Relaxed structures: TiSi4C5

In TiSi4C5, every Ti atom was replaced by Zr or Hf. Each began in the structure of TiSi4C5, and the atoms and the lattice relaxed within its symmetry.

TiSi4C5 (P3m1), relaxed in r2SCAN (our DFT code):
{"group": "P3m1", "cell": {"a": 3.115, "c": 12.93}, "sites": [["C", "1a", 0, 0, 0.3621], ["C", "1b", "1/3", "2/3", 0.555], ["C", "1b", "1/3", "2/3", 0.9444], ["C", "1c", "2/3", "1/3", 0.1376], ["C", "1c", "2/3", "1/3", 0.7497], ["Si", "1b", "1/3", "2/3", 0.4075], ["Si", "1b", "1/3", "2/3", 0.7974], ["Si", "1c", "2/3", "1/3", 0.6026], ["Si", "1c", "2/3", "1/3", 0.9924], ["Ti", "1a", 0, 0, 0.2011]]}

TiSi4C5 (P3m1), relaxed in r2SCAN+D3(BJ) (our DFT code):
{"group": "P3m1", "cell": {"a": 3.105, "c": 12.886}, "sites": [["C", "1a", 0, 0, 0.3621], ["C", "1b", "1/3", "2/3", 0.555], ["C", "1b", "1/3", "2/3", 0.9444], ["C", "1c", "2/3", "1/3", 0.1376], ["C", "1c", "2/3", "1/3", 0.7497], ["Si", "1b", "1/3", "2/3", 0.4075], ["Si", "1b", "1/3", "2/3", 0.7974], ["Si", "1c", "2/3", "1/3", 0.6026], ["Si", "1c", "2/3", "1/3", 0.9924], ["Ti", "1a", 0, 0, 0.2012]]}

TiSi4C5 (P3m1), relaxed in SCAN+rVV10 (VASP):
{"group": "P3m1", "cell": {"a": 3.111, "c": 12.909}, "sites": [["C", "1a", 0, 0, 0.3619], ["C", "1b", "1/3", "2/3", 0.5554], ["C", "1b", "1/3", "2/3", 0.9445], ["C", "1c", "2/3", "1/3", 0.1371], ["C", "1c", "2/3", "1/3", 0.7501], ["Si", "1b", "1/3", "2/3", 0.4077], ["Si", "1b", "1/3", "2/3", 0.7977], ["Si", "1c", "2/3", "1/3", 0.603], ["Si", "1c", "2/3", "1/3", 0.9921], ["Ti", "1a", 0, 0, 0.2005]]}

TiSi4C5 (P3m1), relaxed in optB88-vdW (CP2K):
{"group": "P3m1", "cell": {"a": 3.125, "c": 12.984}, "sites": [["C", "1a", 0, 0, 0.3621], ["C", "1b", "1/3", "2/3", 0.5547], ["C", "1b", "1/3", "2/3", 0.9446], ["C", "1c", "2/3", "1/3", 0.1377], ["C", "1c", "2/3", "1/3", 0.7496], ["Si", "1b", "1/3", "2/3", 0.4072], ["Si", "1b", "1/3", "2/3", 0.7975], ["Si", "1c", "2/3", "1/3", 0.6024], ["Si", "1c", "2/3", "1/3", 0.9927], ["Ti", "1a", 0, 0, 0.2015]]}

ZrSi4C5 (P3m1), unstable to distortion according to a learned potential, relaxed in SCAN+rVV10 (VASP):
{"group": "P3m1", "cell": {"a": 3.153, "c": 13.246}, "sites": [["C", "1a", 0, 0, 0.3719], ["C", "1b", "1/3", "2/3", 0.5602], ["C", "1b", "1/3", "2/3", 0.9389], ["C", "1c", "2/3", "1/3", 0.1255], ["C", "1c", "2/3", "1/3", 0.7498], ["Si", "1b", "1/3", "2/3", 0.4159], ["Si", "1b", "1/3", "2/3", 0.7954], ["Si", "1c", "2/3", "1/3", 0.6061], ["Si", "1c", "2/3", "1/3", 0.9846], ["Zr", "1a", 0, 0, 0.2016]]}

ZrSi4C5 (P3m1), unstable to distortion according to a learned potential, relaxed in optB88-vdW (CP2K):
{"group": "P3m1", "cell": {"a": 3.167, "c": 13.325}, "sites": [["C", "1a", 0, 0, 0.372], ["C", "1b", "1/3", "2/3", 0.5599], ["C", "1b", "1/3", "2/3", 0.939], ["C", "1c", "2/3", "1/3", 0.1257], ["C", "1c", "2/3", "1/3", 0.7494], ["Si", "1b", "1/3", "2/3", 0.4158], ["Si", "1b", "1/3", "2/3", 0.7954], ["Si", "1c", "2/3", "1/3", 0.6056], ["Si", "1c", "2/3", "1/3", 0.985], ["Zr", "1a", 0, 0, 0.2021]]}

HfSi4C5 (P3m1), unstable to distortion according to a learned potential, relaxed in r2SCAN (our DFT code):
{"group": "P3m1", "cell": {"a": 3.156, "c": 13.195}, "sites": [["C", "1a", 0, 0, 0.37], ["C", "1b", "1/3", "2/3", 0.5593], ["C", "1b", "1/3", "2/3", 0.94], ["C", "1c", "2/3", "1/3", 0.128], ["C", "1c", "2/3", "1/3", 0.7497], ["Hf", "1a", 0, 0, 0.2012], ["Si", "1b", "1/3", "2/3", 0.4146], ["Si", "1b", "1/3", "2/3", 0.7957], ["Si", "1c", "2/3", "1/3", 0.6053], ["Si", "1c", "2/3", "1/3", 0.9862]]}

HfSi4C5 (P3m1), unstable to distortion according to a learned potential, relaxed in r2SCAN+D3(BJ) (our DFT code):
{"group": "P3m1", "cell": {"a": 3.146, "c": 13.155}, "sites": [["C", "1a", 0, 0, 0.3701], ["C", "1b", "1/3", "2/3", 0.5593], ["C", "1b", "1/3", "2/3", 0.9399], ["C", "1c", "2/3", "1/3", 0.1279], ["C", "1c", "2/3", "1/3", 0.7497], ["Hf", "1a", 0, 0, 0.2014], ["Si", "1b", "1/3", "2/3", 0.4147], ["Si", "1b", "1/3", "2/3", 0.7957], ["Si", "1c", "2/3", "1/3", 0.6053], ["Si", "1c", "2/3", "1/3", 0.986]]}

HfSi4C5 (P3m1), unstable to distortion according to a learned potential, relaxed in SCAN+rVV10 (VASP):
{"group": "P3m1", "cell": {"a": 3.148, "c": 13.157}, "sites": [["C", "1a", 0, 0, 0.3694], ["C", "1b", "1/3", "2/3", 0.5589], ["C", "1b", "1/3", "2/3", 0.9403], ["C", "1c", "2/3", "1/3", 0.1286], ["C", "1c", "2/3", "1/3", 0.7498], ["Hf", "1a", 0, 0, 0.2013], ["Si", "1b", "1/3", "2/3", 0.414], ["Si", "1b", "1/3", "2/3", 0.7958], ["Si", "1c", "2/3", "1/3", 0.6052], ["Si", "1c", "2/3", "1/3", 0.9867]]}

HfSi4C5 (P3m1), unstable to distortion according to a learned potential, relaxed in optB88-vdW (CP2K):
{"group": "P3m1", "cell": {"a": 3.166, "c": 13.229}, "sites": [["C", "1a", 0, 0, 0.3693], ["C", "1b", "1/3", "2/3", 0.5587], ["C", "1b", "1/3", "2/3", 0.9406], ["C", "1c", "2/3", "1/3", 0.1288], ["C", "1c", "2/3", "1/3", 0.7496], ["Hf", "1a", 0, 0, 0.2013], ["Si", "1b", "1/3", "2/3", 0.4137], ["Si", "1b", "1/3", "2/3", 0.796], ["Si", "1c", "2/3", "1/3", 0.6049], ["Si", "1c", "2/3", "1/3", 0.9871]]}

ZrSi4C5 (P3m1), held on the lattice of TiSi4C5, relaxed in r2SCAN (our DFT code):
{"group": "P3m1", "cell": {"a": 3.115, "c": 12.93}, "sites": [["C", "1a", 0, 0, 0.3728], ["C", "1b", "1/3", "2/3", 0.5605], ["C", "1b", "1/3", "2/3", 0.939], ["C", "1c", "2/3", "1/3", 0.1256], ["C", "1c", "2/3", "1/3", 0.7497], ["Si", "1b", "1/3", "2/3", 0.4159], ["Si", "1b", "1/3", "2/3", 0.7948], ["Si", "1c", "2/3", "1/3", 0.6055], ["Si", "1c", "2/3", "1/3", 0.9839], ["Zr", "1a", 0, 0, 0.2023]]}

ZrSi4C5 (P3m1), held on the lattice of TiSi4C5, relaxed in PBEsol (our DFT code):
{"group": "P3m1", "cell": {"a": 3.111, "c": 12.911}, "sites": [["C", "1a", 0, 0, 0.3726], ["C", "1b", "1/3", "2/3", 0.5603], ["C", "1b", "1/3", "2/3", 0.9392], ["C", "1c", "2/3", "1/3", 0.1261], ["C", "1c", "2/3", "1/3", 0.7498], ["Si", "1b", "1/3", "2/3", 0.4154], ["Si", "1b", "1/3", "2/3", 0.7947], ["Si", "1c", "2/3", "1/3", 0.6052], ["Si", "1c", "2/3", "1/3", 0.984], ["Zr", "1a", 0, 0, 0.2029]]}

ZrSi4C5 (P3m1), held on the lattice of TiSi4C5, relaxed in SCAN+rVV10 (VASP):
{"group": "P3m1", "cell": {"a": 3.11, "c": 12.908}, "sites": [["C", "1a", 0, 0, 0.373], ["C", "1b", "1/3", "2/3", 0.5605], ["C", "1b", "1/3", "2/3", 0.9388], ["C", "1c", "2/3", "1/3", 0.1258], ["C", "1c", "2/3", "1/3", 0.7494], ["Si", "1b", "1/3", "2/3", 0.416], ["Si", "1b", "1/3", "2/3", 0.7944], ["Si", "1c", "2/3", "1/3", 0.6052], ["Si", "1c", "2/3", "1/3", 0.9841], ["Zr", "1a", 0, 0, 0.2026]]}

ZrSi4C5 (P3m1), held on the lattice of TiSi4C5, relaxed in optB88-vdW (CP2K):
{"group": "P3m1", "cell": {"a": 3.125, "c": 12.984}, "sites": [["C", "1a", 0, 0, 0.3728], ["C", "1b", "1/3", "2/3", 0.5601], ["C", "1b", "1/3", "2/3", 0.939], ["C", "1c", "2/3", "1/3", 0.1257], ["C", "1c", "2/3", "1/3", 0.7495], ["Si", "1b", "1/3", "2/3", 0.4156], ["Si", "1b", "1/3", "2/3", 0.7949], ["Si", "1c", "2/3", "1/3", 0.6053], ["Si", "1c", "2/3", "1/3", 0.9844], ["Zr", "1a", 0, 0, 0.2028]]}
